Relaxed structures: ZrV3C4

Films of ZrV3C4 with (11-20) faces were cut to different thicknesses. Each has the bulk's composition, and bare surfaces. Indices refer to the conventional cell of the ordered crystal (R-3m). The in-plane lattice was held at the bulk's, and all atoms relaxed.

ZrV3C4 (R-3m), relaxed in r2SCAN:
{"group": "R-3m", "cell": {"a": 3.041, "c": 29.601}, "sites": [["C", "6c", 0, 0, 0.1273], ["C", "6c", 0, 0, 0.3822], ["V", "3b", 0, 0, 0.5], ["V", "6c", 0, 0, 0.2453], ["Zr", "3a", 0, 0, 0]]}

ZrV3C4 (R-3m), relaxed in PBEsol:
{"group": "R-3m", "cell": {"a": 3.019, "c": 29.39}, "sites": [["C", "6c", 0, 0, 0.1273], ["C", "6c", 0, 0, 0.3824], ["V", "3b", 0, 0, 0.5], ["V", "6c", 0, 0, 0.2453], ["Zr", "3a", 0, 0, 0]]}

The (11-20) surface of ZrV3C4 (R-3m), 4.5 Å film, relaxed in r2SCAN:
24
Lattice="10.0219 -0.0003 0 -0.9225 5.1855 0 0 0 16.0185" pbc="T T F"
C 8.432 0.427 6.437
Zr -0.461 2.593 6.427
C 0.668 4.758 6.437
C 5.88 1.907 6.516
C 3.22 3.279 6.516
V 5.011 0 6.731
V 2.386 1.381 6.746
V 6.713 3.804 6.746
Zr 0 0 8.009
C 3.715 0.69 8.009
V 7.228 1.194 8.009
C 0.976 2.078 8.009
V 4.55 2.593 8.009
C 8.124 3.107 8.009
V 1.871 3.991 8.009
C 5.384 4.495 8.009
V 5.011 0 9.288
V 2.386 1.381 9.272
V 6.713 3.804 9.272
C 5.88 1.907 9.503
C 3.22 3.279 9.503
C 8.432 0.427 9.582
Zr -0.461 2.593 9.591
C 0.668 4.758 9.582

The (11-20) surface of ZrV3C4 (R-3m), 4.5 Å film, relaxed in PBEsol:
24
Lattice="9.9503 0 0 -0.9157 5.1474 0 0 0 16.0185" pbc="T T F"
C 8.37 0.435 6.447
Zr -0.458 2.574 6.439
C 0.665 4.712 6.447
C 5.837 1.892 6.521
C 3.198 3.256 6.521
V 4.975 0 6.732
V 2.374 1.371 6.738
V 6.661 3.776 6.738
Zr 0 0 8.009
C 3.682 0.685 8.009
V 7.176 1.192 8.009
C 0.982 2.054 8.009
V 4.517 2.574 8.009
C 8.052 3.093 8.009
V 1.858 3.956 8.009
C 5.353 4.462 8.009
V 4.975 0 9.286
V 2.374 1.371 9.28
V 6.661 3.776 9.28
C 5.837 1.892 9.498
C 3.198 3.256 9.498
C 8.37 0.435 9.572
Zr -0.458 2.574 9.579
C 0.665 4.712 9.572

The (11-20) surface of ZrV3C4 (R-3m), 6.0 Å film, relaxed in r2SCAN:
32
Lattice="10.0219 -0.0003 0 -0.9225 5.1855 0 0 0 17.5278" pbc="T T F"
Zr -0.461 2.593 6.335
C 8.416 0.471 6.434
C 0.683 4.715 6.434
C 5.862 1.918 6.579
C 3.237 3.267 6.579
V 5.011 0 6.81
V 2.392 1.334 6.781
V 6.708 3.851 6.781
V 7.233 1.254 7.829
V 1.866 3.931 7.829
Zr 0 0 7.945
C 0.999 2.027 7.874
V 4.55 2.593 7.928
C 8.101 3.158 7.874
C 3.676 0.664 8.025
C 5.423 4.521 8.025
C 5.884 1.929 9.502
C 3.215 3.257 9.502
V 5.011 0 9.6
Zr -0.461 2.593 9.583
C 8.562 0.566 9.654
V 2.327 1.338 9.699
V 6.772 3.847 9.699
C 0.537 4.62 9.654
V 7.169 1.258 10.747
V 4.55 2.593 10.717
V 1.931 3.927 10.747
C 3.699 0.674 10.949
C 5.401 4.511 10.949
C 1.145 2.122 11.094
C 7.955 3.063 11.094
Zr 0 0 11.193

The (11-20) surface of ZrV3C4 (R-3m), 6.0 Å film, relaxed in PBEsol:
32
Lattice="9.9503 0 0 -0.9157 5.1474 0 0 0 17.5278" pbc="T T F"
C 8.352 0.458 6.44
Zr -0.458 2.574 6.368
C 0.683 4.689 6.44
C 5.82 1.897 6.58
C 3.214 3.251 6.58
V 4.975 0 6.816
V 2.381 1.33 6.786
V 6.653 3.817 6.786
Zr 0 0 7.948
V 7.177 1.241 7.882
C 0.999 2.012 7.904
C 8.036 3.135 7.904
V 1.857 3.907 7.882
C 3.65 0.663 8.049
V 4.517 2.574 7.962
C 5.385 4.484 8.049
C 5.843 1.911 9.479
C 3.192 3.237 9.479
V 4.975 0 9.566
C 8.494 0.562 9.624
V 2.315 1.333 9.645
Zr -0.458 2.574 9.58
V 6.719 3.814 9.645
C 0.541 4.586 9.624
V 7.111 1.243 10.741
V 4.517 2.574 10.712
V 1.924 3.904 10.741
C 3.672 0.677 10.948
C 5.362 4.47 10.948
C 1.14 2.115 11.088
C 7.894 3.032 11.088
Zr 0 0 11.16

The (11-20) surface of ZrV3C4 (R-3m), 7.5 Å film, relaxed in r2SCAN:
40
Lattice="10.0219 -0.0003 0 -0.9225 5.1855 0 0 0 19.0371" pbc="T T F"
Zr -0.461 2.593 6.337
C 8.383 0.481 6.43
C 0.717 4.704 6.43
C 5.845 1.93 6.55
C 3.255 3.255 6.55
V 5.011 0 6.821
V 2.437 1.381 6.763
V 6.662 3.805 6.763
Zr 0 0 7.893
V 7.251 1.217 7.899
C 1.026 2.033 7.876
C 8.073 3.152 7.876
V 1.849 3.968 7.899
V 4.55 2.593 8.023
C 3.687 0.681 8.051
C 5.412 4.504 8.051
V 5.011 0 9.519
C 8.517 0.591 9.519
V 2.391 1.353 9.519
C 5.898 1.924 9.519
Zr -0.461 2.593 9.519
C 3.202 3.261 9.519
V 6.708 3.832 9.519
C 0.583 4.594 9.519
C 3.687 0.681 10.986
V 4.55 2.593 11.014
C 5.412 4.504 10.986
Zr 0 0 11.144
V 7.251 1.217 11.138
V 1.849 3.968 11.138
C 1.026 2.033 11.161
C 8.073 3.152 11.161
V 5.011 0 12.216
V 2.437 1.381 12.274
V 6.662 3.805 12.274
C 5.845 1.93 12.487
C 3.255 3.255 12.487
C 8.383 0.481 12.607
C 0.717 4.704 12.607
Zr -0.461 2.593 12.7

The (11-20) surface of ZrV3C4 (R-3m), 7.5 Å film, relaxed in PBEsol:
40
Lattice="9.9503 0 0 -0.9157 5.1474 0 0 0 19.0371" pbc="T T F"
C 8.318 0.473 6.443
Zr -0.458 2.574 6.375
C 0.717 4.674 6.443
C 5.797 1.912 6.56
C 3.238 3.235 6.56
V 4.975 0 6.835
V 2.425 1.361 6.778
V 6.609 3.786 6.778
Zr 0 0 7.903
V 7.187 1.218 7.942
C 1.025 2.013 7.902
C 8.01 3.134 7.902
V 1.848 3.929 7.942
C 3.66 0.673 8.074
V 4.517 2.574 8.051
C 5.374 4.474 8.074
V 4.975 0 9.519
C 8.446 0.585 9.519
V 2.357 1.338 9.519
C 5.856 1.905 9.519
Zr -0.458 2.574 9.519
C 3.179 3.242 9.519
V 6.678 3.81 9.519
C 0.588 4.563 9.519
C 3.66 0.673 10.963
V 4.517 2.574 10.986
C 5.374 4.474 10.963
Zr 0 0 11.134
V 7.187 1.218 11.095
C 1.025 2.013 11.135
C 8.01 3.134 11.135
V 1.848 3.929 11.095
V 4.975 0 12.202
V 2.425 1.361 12.26
V 6.609 3.786 12.26
C 5.797 1.912 12.477
C 3.238 3.235 12.477
C 8.318 0.473 12.594
C 0.717 4.674 12.594
Zr -0.458 2.574 12.662
